Magnetic moments of NaMnZrO4 (Imma)

The starting structure is that of LiCrTiO4 (Imma), with Cr replaced by Mn, Li replaced by Na, and Ti replaced by Zr.

Method
VASP relaxed the atoms and the lattice in PBE+U, with PBE PAW potentials (O, Na_pv, Mn_pv, Zr_sv), a 520 eV cutoff, Gaussian smearing of 0.05 eV, U = 3.9 eV on Mn d and 5×5×5 k-points along the computed cell's own vectors. r2SCAN was run once at that geometry, with no U, from the same starting spins. The spins are collinear and spin–orbit coupling is left out, so no moment has an orbital part. An atom's moment is the part within a sphere round it, so the atoms' moments needn't add up to the cell's. In a test, such moments on V to Ni lay typically 0.2 to 0.4 μB from measured ordered moments. In a test, a search of spin orders like the one below ended with antiparallel spins for three in four known antiferromagnets, and with parallel ones for seven in eight ferromagnets.

Computing times, on virtual CPUs of a shared server
Method | k-points | Work | Runs | Total CPU time
PBE+U (VASP) | 5×5×5 | 1 cell of 14 atoms, relaxed | 7 | 2.7 h
r2SCAN (VASP) | 5×5×5 | 1 cell of 14 atoms, fixed geometry | 1 | 29 min
A total includes any relaxation, mostly from another method's geometry, and further runs for band edges, spin states, other properties or references, whose cells and meshes can differ.

The PBE+U formation energy is against the pure elements, each relaxed by the same method but with no U on Mn. It includes the fitted corrections of Wang et al. (2021) that the Materials Project uses: −0.687 eV for each O and −1.668 eV for each Mn. In a test on known compounds, such values lay typically 0.05 eV per atom from measured enthalpies, and over 0.18 in one case of ten. It doesn't show whether the crystal is stable against other compounds.

Results
Property | Method and value
Net spin moment of the 14-atom cell | PBE+U gives 0.00 μB, r2SCAN gives 0.00 μB
Formation energy | PBE+U gives −2.765 eV/atom
Volume | PBE+U gives 13.29 Å³ per atom

In PBE+U the state given has antiparallel spins that cancel, and a gap at the computed k-points. Its spins started with sizes of 5 μB on Mn. The crystal was first relaxed from a start with parallel spins, and two other patterns of signs were then tried at that geometry. The lower lay 27 meV per atom of Mn below the first state, so it was relaxed in its turn and is the one given. The first had parallel spins, with a net moment of 8.00 μB for this cell. An order that wasn't tried may lie lower. The relaxation kept the symmetry of the atoms and their starting spins. Any distortions of under 0.02 Å were then averaged out.

Structure
The crystal is orthorhombic (Imma). Its 14-atom cell in JSON:
{"lattice_angstrom": [[-3.2198, 3.0193, 4.7831], [3.2198, -3.0193, 4.7831], [3.2198, 3.0193, -4.7831]], "species": ["O", "O", "O", "O", "O", "O", "O", "O", "Na", "Na", "Mn", "Mn", "Zr", "Zr"], "fractional": [[0.2831, 0.2539, 0.0292], [0.7248, 0.2539, 0.4708], [0.2752, 0.7461, 0.5292], [0.7169, 0.7461, 0.9708], [0.7268, 0.2762, 0.0494], [0.7268, 0.6773, 0.4506], [0.2732, 0.7238, 0.9506], [0.2732, 0.3227, 0.5494], [0.8569, 0.1069, 0.75], [0.1431, 0.8931, 0.25], [0.5, 0.5, 0.0], [0.0, 0.5, 0.5], [0.5, 0.5, 0.5], [0.5, 0.0, 0.0]]}

Spin moments in μB, in the same order of atoms:
PBE+U: 0.03 −0.03 −0.03 0.03 0.00 0.00 0.00 0.00 0.00 0.00 3.88 −3.88 0.00 0.00
r2SCAN: 0.05 −0.05 −0.05 0.05 0.00 0.00 0.00 0.00 0.00 0.00 3.75 −3.75 0.00 0.00